InGa5N5As (P3m1)

InGa5N5As was derived from InGa5P5As (P3m1; itself made from GaP by substitution) by replacing P by N.

Our DFT code relaxed the cell in r2SCAN, with our DFT code's soft PAW datasets, plane waves to 500 eV, Gaussian smearing of 0.02 eV. A copy was also relaxed with PBEsol (our DFT code) and the machine-learned potential PET-OMat-S+D3(BJ).

Computing times, on virtual CPUs of a shared AMD EPYC server
Method | k-points | One run
r2SCAN (our DFT code) | 9×9×2 | 41 s on 1 CPU
PBEsol (our DFT code) | 9×9×2 | 40 s on 1 CPU
HSE06 (our DFT code) | 5×5×1 | 73 s on 1 CPU
HSE06 (VASP) | 5×5×1 | not given
PET-OMat-S+D3(BJ) | n/a | under 1 s on 1 CPU
One run is the wall time to compute the 12-atom cell from scratch, at fixed geometry with those k-points, plus any analysis of its bands, orbitals and charges, which differs between methods.

The hardness isn't simulated, but is estimated as 0.151 times the shear modulus, by Teter's empirical rule. In tests on known covalent crystals, that was typically within 20% of the measured hardness, and at times 50% off. It leaves out the hardening of real samples by alloying, dopants and other defects.

The crystal is trigonal (P3m1). Its primitive cell in POSCAR format:
InGa5N5As
1.0
3.3508 0 0
-1.6754 2.9018 0
0 0 16.8402
N Ga As In
5 5 1 1
Direct
0 0 0.1317
0.3333 0.6667 0.2829
0.6667 0.3333 0.434
0.3333 0.6667 0.8003
0.6667 0.3333 0.9805
0 0 0.0156
0.3333 0.6667 0.1664
0.6667 0.3333 0.3171
0 0 0.4683
0.3333 0.6667 0.6879
0 0 0.6136
0.6667 0.3333 0.8516

Property | r2SCAN | PBEsol | PET-OMat-S+D3(BJ)
Formation energy (eV/atom) | −0.309 | −0.250 | −0.296
Volume per atom (Å³) | 13.65 | 13.61 | 13.72
Bulk modulus (GPa) | n/a | 138 | 130
Vickers hardness estimate (GPa) | n/a | 9.4 | 9.4
Shear modulus (GPa) | n/a | 62 | 62
Debye temperature from elasticity (K) | n/a | 442 | 443

It has no band gap in r2SCAN.

At 0 K, r2SCAN finds no imaginary vibration at the zone centre.